Tetragonal Ti3Ir from first principles

This crystal was built from Ti3Ir (Pm-3n) by relaxing it anew from a structure of space group P4/mmm.

How was it computed?
We optimised the atoms and lattice with plane-wave r2SCAN in our DFT code, keeping the symmetry. For comparison we relaxed it with the hybrid HSE06 (our DFT code) and PBEsol (our DFT code).

Computing times, on virtual CPUs of a shared AMD EPYC server
Method | k-points | One run
r2SCAN (our DFT code) | 9×9×13 | 28 s on 1 CPU
r2SCAN (VASP) | 9×9×13 | not given
PBEsol (our DFT code) | 9×9×13 | 20 s on 1 CPU
r2SCAN+D3(BJ)-ATM (our DFT code) | 9×9×13 | 16 s on 1 CPU
HSE06 (our DFT code) | 7×7×11 | 28 s on 4 CPUs
RPA@PBEsol (VASP) | n/a | not given
One run is the wall time to compute the 4-atom cell from scratch, at fixed geometry with those k-points, plus any analysis of its bands, orbitals and charges, which differs between methods. The RPA's time for a cell covers about twenty starts of its program, on the primitive cell and several k-meshes, which count as one run.

A machine-learned potential finds that this structure, once disturbed, distorts and gains at least 11 meV per atom. HSE06 tends to make a metal's bands too wide and its moments too large, so a GGA is often nearer to measurement. The density of states is a broadened average over interpolated bands, and can be 20% or more from the value at the Fermi level itself.

What does the calculation predict?
Property | Method and value
Formation energy (eV/atom) | r2SCAN gives −0.557, HSE06 gives −0.557, PBEsol gives −0.529
Volume per atom (Å³) | r2SCAN gives 15.44, HSE06 gives 15.36, PBEsol gives 15.06
Bulk modulus (GPa) | r2SCAN gives 176, HSE06 gives 182, PBEsol gives 179
Density of states at E_F (states/eV per atom) | r2SCAN gives 1.44, HSE06 gives 1.06, PBEsol gives 1.51

It has no band gap in r2SCAN, and the states at the Fermi level are mainly Ti d. It has none in HSE06 either. The machine-learned potential SevenNet-0 has no result, as it relaxes the crystal to another structure.

What has been measured?
A sample of this composition has been made, with a cell that fits Pm-3n (quoted by Chen et al., 2019).

What is known of its stability?
At 0 K, PBEsol finds no imaginary vibration at the zone centre. In r2SCAN another structure, of space group Fm-3m, lies 68 meV/atom lower. The RPA's numerical error is about 5 meV per atom in a crystal with a clear gap and 15 in one without (40 in a magnetic metal), or at times three times that, so it doesn't resolve smaller differences. In RPA@PBEsol (VASP), at the r2SCAN geometry and so with some strain energy, this crystal's formation energy from the elements is −0.506 eV/atom, and another structure, of space group Immm, lies 39 meV/atom lower.

Where are the atoms?
The crystal is tetragonal (P4/mmm). Its primitive cell in JSON:
{"lattice_angstrom": [[4.4852, 0.0, 0.0], [0.0, 4.4852, 0.0], [0.0, 0.0, 3.0707]], "species": ["Ti", "Ti", "Ti", "Ir"], "fractional": [[0.0, 0.0, 0.0], [0.0, 0.5, 0.5], [0.5, 0.0, 0.5], [0.5, 0.5, 0.0]]}